Zr2Cd3Ga (Fmmm)

This crystal was built from Zr2Zn3Ga (Fmmm) by replacing Zn by Cd.

r2SCAN: meta-GGA DFT (VASP), gave the structure
PBEsol: plane-wave DFT (VASP), relaxed for itself
MACE-MPA-0: machine-learned potential, relaxed for itself
TASK: meta-GGA DFT (VASP), at the r2SCAN geometry

Computing times, on virtual CPUs of a shared Intel Xeon server
Method | k-points | One run
r2SCAN (VASP) | 7×7×7 | not given
r2SCAN (GPAW) | 7×7×7 | 17 min on 8 CPUs
PBEsol (VASP) | 7×7×7 | not given
TASK (VASP) | 7×7×7 | not given
MACE-MPA-0 | n/a | under 1 s on 1 CPU
One run is the wall time to compute the 12-atom cell from scratch, at fixed geometry with those k-points, plus any analysis of its bands, orbitals and charges, which differs between methods.

TASK is a meta-GGA for band gaps, whose exchange depends strongly on the kinetic energy density, with LDA correlation. The density of states is a broadened average over interpolated bands, and can be 20% or more from the value at the Fermi level itself.

data_Zr2Cd3Ga
_symmetry_space_group_name_H-M 'Fmmm'
_symmetry_Int_Tables_number 69
_cell_length_a 6.457
_cell_length_b 9.352
_cell_length_c 16.182
_cell_angle_alpha 90
_cell_angle_beta 90
_cell_angle_gamma 90
loop_
_atom_site_label
_atom_site_fract_x
_atom_site_fract_y
_atom_site_fract_z
Cd1 0 0 0.1693
Cd2 0 0.2534 0.0846
Ga1 0 0 0.3339
Zr1 0.25 0.25 0.25
Zr2 0.2513 0 0

Property | r2SCAN | PBEsol | MACE-MPA-0 | TASK
Formation energy (eV/atom) | −0.213 | −0.213 | −0.170 | n/a
Volume per atom (Å³) | 20.36 | 19.78 | 20.34 | n/a
Density of states within 0.4 eV of E_F (states/eV per atom) | 0.54 | 0.60 | n/a | 0.47

It has no band gap in r2SCAN, and the states at the Fermi level are mainly Zr d.

At 0 K, MACE-MPA-0 finds it unstable, with imaginary vibration at the zone centre (down to 29i cm⁻¹).